Relaxed structures: B2NAs

In B2NAs, every As atom was replaced by P or Sb. Each began in the structure of B2NAs, and the atoms and the lattice relaxed within its symmetry.

B2NSb (P-6m2), held on the lattice of B2NAs, relaxed in rev-vdW-DF2 (VASP) (doubtful):
{"group": "P-6m2", "cell": {"a": 3.055, "c": 6.628}, "sites": [["B", "1e", "2/3", "1/3", 0], ["B", "1f", "2/3", "1/3", 0.5], ["N", "1b", 0, 0, 0.5], ["Sb", "1c", "1/3", "2/3", 0]]}
